Relaxed structures: MgSiO3

In MgSiO3, one Si atom in 8 was replaced by Cr, As or Nb. All runs used one cell of 40 atoms, in which the atoms and the lattice relaxed.

MgSiO3 (R-3), relaxed in HSE12s:
{"group": "R-3", "cell": {"a": 4.696, "c": 13.484}, "sites": [["Mg", "6c", 0, 0, 0.1401], ["O", "18f", 0.0113, 0.6303, 0.9267], ["Si", "6c", 0, 0, 0.3418]]}

Cr substituting for Si in MgSiO3 (R-3), 1 in 8, spin-polarized, relaxed in r2SCAN:
{"group": "R3", "cell": {"a": 9.525, "c": 13.581}, "sites": [["Cr", "3a", 0, 0, 0.3432], ["Mg", "3a", 0, 0, 0.1405], ["Mg", "3a", 0, 0, 0.8592], ["Mg", "9b", 0.001, 0.4997, 0.8606], ["Mg", "9b", 0.1667, 0.8316, 0.4742], ["O", "9b", 0.0037, 0.1863, 0.073], ["O", "9b", 0.0052, 0.69, 0.0726], ["O", "9b", 0.0186, 0.161, 0.7401], ["O", "9b", 0.0237, 0.8515, 0.5927], ["O", "9b", 0.0247, 0.3514, 0.5939], ["O", "9b", 0.1509, 0.6737, 0.5929], ["O", "9b", 0.171, 0.1457, 0.2565], ["O", "9b", 0.1772, 0.4818, 0.0766], ["Si", "3a", 0, 0, 0.6572], ["Si", "9b", 0.0049, 0.5021, 0.6579], ["Si", "9b", 0.1665, 0.8332, 0.6757]]}

Cr substituting for Si in MgSiO3 (R-3), 1 in 8, spin-polarized, relaxed in PBEsol:
{"group": "R3", "cell": {"a": 9.551, "c": 13.601}, "sites": [["Cr", "3a", 0, 0, 0.343], ["Mg", "3a", 0, 0, 0.1403], ["Mg", "3a", 0, 0, 0.8598], ["Mg", "9b", 0.001, 0.4998, 0.8611], ["Mg", "9b", 0.1666, 0.8318, 0.4736], ["O", "9b", 0.0041, 0.1869, 0.0733], ["O", "9b", 0.0054, 0.6904, 0.0729], ["O", "9b", 0.0186, 0.1608, 0.7403], ["O", "9b", 0.0241, 0.8516, 0.5926], ["O", "9b", 0.0249, 0.3515, 0.5936], ["O", "9b", 0.1505, 0.6739, 0.5927], ["O", "9b", 0.1702, 0.1449, 0.2565], ["O", "9b", 0.1783, 0.4826, 0.0764], ["Si", "3a", 0, 0, 0.6574], ["Si", "9b", 0, 0.5001, 0.3422], ["Si", "9b", 0.0046, 0.502, 0.658]]}

As substituting for Si in MgSiO3 (R-3), 1 in 8, spin-polarized, relaxed in r2SCAN:
{"group": "R3", "cell": {"a": 9.573, "c": 13.597}, "sites": [["As", "3a", 0, 0, 0.347], ["Mg", "3a", 0, 0, 0.1402], ["Mg", "3a", 0, 0, 0.8596], ["Mg", "9b", 0.001, 0.4984, 0.8615], ["Mg", "9b", 0.1676, 0.8283, 0.4743], ["O", "9b", 0.0014, 0.1824, 0.072], ["O", "9b", 0.0063, 0.6913, 0.0721], ["O", "9b", 0.0205, 0.1611, 0.7398], ["O", "9b", 0.023, 0.8511, 0.5925], ["O", "9b", 0.0273, 0.3525, 0.5934], ["O", "9b", 0.1503, 0.6729, 0.5921], ["O", "9b", 0.1647, 0.4714, 0.0777], ["O", "9b", 0.1724, 0.1461, 0.2566], ["Si", "3a", 0, 0, 0.657], ["Si", "9b", 0, 0.5013, 0.342], ["Si", "9b", 0.0083, 0.5022, 0.6581]]}

As substituting for Si in MgSiO3 (R-3), 1 in 8, spin-polarized, relaxed in PBEsol:
{"group": "R3", "cell": {"a": 9.601, "c": 13.629}, "sites": [["As", "3a", 0, 0, 0.3471], ["Mg", "3a", 0, 0, 0.1399], ["Mg", "3a", 0, 0, 0.8601], ["Mg", "9b", 0.001, 0.4985, 0.8621], ["Mg", "9b", 0.1675, 0.8282, 0.4738], ["O", "9b", 0.002, 0.1834, 0.0723], ["O", "9b", 0.0064, 0.6915, 0.0722], ["O", "9b", 0.0205, 0.1609, 0.74], ["O", "9b", 0.0236, 0.8514, 0.5924], ["O", "9b", 0.0274, 0.3526, 0.5933], ["O", "9b", 0.1505, 0.6735, 0.5921], ["O", "9b", 0.1662, 0.4723, 0.078], ["O", "9b", 0.1733, 0.1463, 0.2558], ["Si", "3a", 0, 0, 0.6572], ["Si", "9b", 0, 0.501, 0.3419], ["Si", "9b", 0.0082, 0.5025, 0.658]]}

As substituting for Si in MgSiO3 (R-3), 1 in 8, spin-polarized, relaxed in HSE12s:
{"group": "R3", "cell": {"a": 9.502, "c": 13.517}, "sites": [["As", "3a", 0, 0, 0.3461], ["Mg", "3a", 0, 0, 0.1393], ["Mg", "3a", 0, 0, 0.86], ["Mg", "9b", 0.0008, 0.4981, 0.8616], ["Mg", "9b", 0.1678, 0.8283, 0.4739], ["O", "9b", 0.0008, 0.1818, 0.0715], ["O", "9b", 0.0066, 0.6917, 0.0719], ["O", "9b", 0.0209, 0.1612, 0.7395], ["O", "9b", 0.023, 0.8511, 0.5929], ["O", "9b", 0.0277, 0.3528, 0.5935], ["O", "9b", 0.1494, 0.6725, 0.5923], ["O", "9b", 0.1641, 0.4708, 0.0772], ["O", "9b", 0.1705, 0.1448, 0.2578], ["Si", "3a", 0, 0, 0.6575], ["Si", "9b", 0.0001, 0.5016, 0.3416], ["Si", "9b", 0.0084, 0.5018, 0.6587]]}

Nb substituting for Si in MgSiO3 (R-3), 1 in 8, spin-polarized, relaxed in r2SCAN:
{"group": "R3", "cell": {"a": 9.625, "c": 13.599}, "sites": [["Mg", "3a", 0, 0, 0.1401], ["Mg", "3a", 0, 0, 0.8586], ["Mg", "9b", 0.0026, 0.5005, 0.8619], ["Mg", "9b", 0.1689, 0.8292, 0.4749], ["Nb", "3a", 0, 0, 0.3493], ["O", "9b", 0.0009, 0.1805, 0.0717], ["O", "9b", 0.0052, 0.6905, 0.0715], ["O", "9b", 0.0202, 0.161, 0.7396], ["O", "9b", 0.0234, 0.8513, 0.5922], ["O", "9b", 0.0271, 0.3519, 0.5941], ["O", "9b", 0.1538, 0.6753, 0.5922], ["O", "9b", 0.1655, 0.4675, 0.0792], ["O", "9b", 0.1813, 0.1488, 0.2551], ["Si", "3a", 0, 0, 0.6562], ["Si", "9b", 0.0129, 0.5051, 0.6573], ["Si", "9b", 0.1659, 0.8325, 0.6756]]}

Nb substituting for Si in MgSiO3 (R-3), 1 in 8, spin-polarized, relaxed in PBEsol:
{"group": "R3", "cell": {"a": 9.649, "c": 13.623}, "sites": [["Mg", "3a", 0, 0, 0.1396], ["Mg", "3a", 0, 0, 0.8591], ["Mg", "9b", 0.0027, 0.5007, 0.8625], ["Mg", "9b", 0.1686, 0.8296, 0.4743], ["Nb", "3a", 0, 0, 0.3483], ["O", "9b", 0.0012, 0.1811, 0.072], ["O", "9b", 0.0053, 0.6907, 0.0717], ["O", "9b", 0.02, 0.1607, 0.7398], ["O", "9b", 0.0238, 0.8514, 0.5922], ["O", "9b", 0.027, 0.3518, 0.594], ["O", "9b", 0.1536, 0.6756, 0.592], ["O", "9b", 0.1675, 0.4684, 0.0793], ["O", "9b", 0.1808, 0.1478, 0.2548], ["Si", "3a", 0, 0, 0.6564], ["Si", "9b", 0.0001, 0.5007, 0.3422], ["Si", "9b", 0.0126, 0.5051, 0.6575]]}

Nb substituting for Si in MgSiO3 (R-3), 1 in 8, spin-polarized, relaxed in HSE12s:
{"group": "R3", "cell": {"a": 9.554, "c": 13.531}, "sites": [["Mg", "3a", 0, 0, 0.1391], ["Mg", "3a", 0, 0, 0.859], ["Mg", "9b", 0.0019, 0.5002, 0.8621], ["Mg", "9b", 0.1692, 0.8291, 0.4747], ["Nb", "3a", 0, 0, 0.3484], ["O", "9b", 0.0009, 0.1807, 0.0713], ["O", "9b", 0.005, 0.6906, 0.0711], ["O", "9b", 0.0203, 0.1609, 0.7393], ["O", "9b", 0.0238, 0.8517, 0.5927], ["O", "9b", 0.027, 0.352, 0.5944], ["O", "9b", 0.1536, 0.6754, 0.5924], ["O", "9b", 0.1661, 0.4678, 0.0792], ["O", "9b", 0.1813, 0.1491, 0.2554], ["Si", "3a", 0, 0, 0.6568], ["Si", "9b", 0.0001, 0.5008, 0.3418], ["Si", "9b", 0.0129, 0.5052, 0.6578]]}
